BaLaFeTaO6 (Cm)

BaLaFeTaO6 was modelled from BaLaFeBiO6 (Cm) by replacing Bi by Ta. Relaxed with r2SCAN (GPAW) in place of r2SCAN (VASP), this cell has proportions that differ by 2%, so its geometry is uncertain.

How was it computed?
VASP relaxed the cell in r2SCAN, with PBE PAW potentials (O, Fe, Ba_sv_GW, La, Ta_pv), a 520 eV cutoff, Gaussian smearing of 0.1 eV. A copy was also relaxed with PBEsol (VASP) and the machine-learned potential SevenNet-0.

Computing times, on virtual CPUs of a shared Intel Xeon server
Method | k-points | One run
r2SCAN (VASP) | 7×7×6 | not given
r2SCAN (GPAW) | 7×7×6 | 14 min on 8 CPUs
PBEsol (VASP) | 7×7×6 | not given
TPSS (VASP) | 7×7×6 | not given
HSE12s (VASP) | 4×4×4 | not given
HSE06 (VASP) | 4×4×4 | not given
SevenNet-0 | n/a | under 1 s on 1 CPU
PBEsol+DMFT (w2dynamics) | 8×8×8 | not given
One run is the wall time to compute the 10-atom cell from scratch, at fixed geometry with those k-points, plus any analysis of its bands, orbitals and charges, which differs between methods. DMFT's k-points and times are for primitive cells, which can have fewer atoms, and one run covers its bands and all the iterations of its loop.

r2SCAN often misses the gap of magnetic compounds like this one. The density of states is a broadened average over interpolated bands, and can be 20% or more from the value at the Fermi level itself. The spins were started parallel, and another order may lie lower.

Where are the atoms?
The crystal is monoclinic (Cm). Its primitive cell in POSCAR format:
BaLaFeTaO6
1.0
4.936 -2.8649 -0.0276
4.936 2.8649 -0.0276
-3.3256 0 4.7088
O Fe Ba La Ta
6 1 1 1 1
Direct
0.4916 0.4916 0.8976
0.0052 0.0052 0.5477
0.9564 0.471 0.483
0.471 0.9564 0.483
0.0569 0.5176 0.0401
0.5176 0.0569 0.0401
0.7482 0.7482 0.2456
0.9993 0.9993 0.9964
0.4957 0.4957 0.478
0.2476 0.2476 0.7451

What is known of its stability?
At 0 K, SevenNet-0 finds it unstable, with imaginary vibration at the zone centre (down to 61i cm⁻¹).

What does the calculation predict?
Formation energy (eV/atom): r2SCAN gives −3.038, PBEsol gives −2.793
Spin moment per atom (μB): r2SCAN gives 0.40, PBEsol gives 0.40
Volume per atom (Å³): r2SCAN gives 13.26, PBEsol gives 12.96, SevenNet-0 gives 13.85
Density of states at E_F (states/eV per atom): r2SCAN gives 0.37, PBEsol gives 0.42

It has no band gap in r2SCAN, and the states at the Fermi level are mainly Fe d. TPSS in the program VASP disagrees on the spin moment per atom, giving 0.00 μB. VdW-DF2 in the program VASP has no result, as its relaxation didn't settle in 14 steps. Dynamical mean-field theory (PBEsol+DMFT in w2dynamics; U = 7.2 eV and J = 0.82 eV on Fe d; a static U of 8 eV on O p; no 4f states) describes the paramagnet at 600 K. Such results depend on U and J, and a gap is typically 0.6 eV off. The paramagnet is an insulator, whose states are 91% Fe d just below the gap and 3% just above. It has a gap of about 2.0 eV and unscreened d moments of up to 3.8 μB.